Relaxed structures: MgHgS2

In MgHgS2, every S atom was replaced by Se or Te. Each began in the structure of MgHgS2, and the atoms and the lattice relaxed within its symmetry.

MgHgSe2 (R3m), held on the lattice of MgHgS2, relaxed in r2SCAN (VASP):
{"group": "R3m", "cell": {"a": 4.108, "c": 19.952}, "sites": [["Hg", "3a", 0, 0, 0.0024], ["Mg", "3a", 0, 0, 0.4967], ["Se", "3a", 0, 0, 0.1309], ["Se", "3a", 0, 0, 0.62]]}

MgHgSe2 (R3m), held on the lattice of MgHgS2, relaxed in PBEsol (Quantum ESPRESSO):
{"group": "R3m", "cell": {"a": 4.097, "c": 19.765}, "sites": [["Hg", "3a", 0, 0, 0.9981], ["Mg", "3a", 0, 0, 0.5036], ["Se", "3a", 0, 0, 0.3792], ["Se", "3a", 0, 0, 0.8691]]}

MgHgSe2 (R3m), held on the lattice of MgHgS2, relaxed in LDA (VASP):
{"group": "R3m", "cell": {"a": 4.063, "c": 19.58}, "sites": [["Hg", "3a", 0, 0, 0.998], ["Mg", "3a", 0, 0, 0.5039], ["Se", "3a", 0, 0, 0.3795], ["Se", "3a", 0, 0, 0.8686]]}
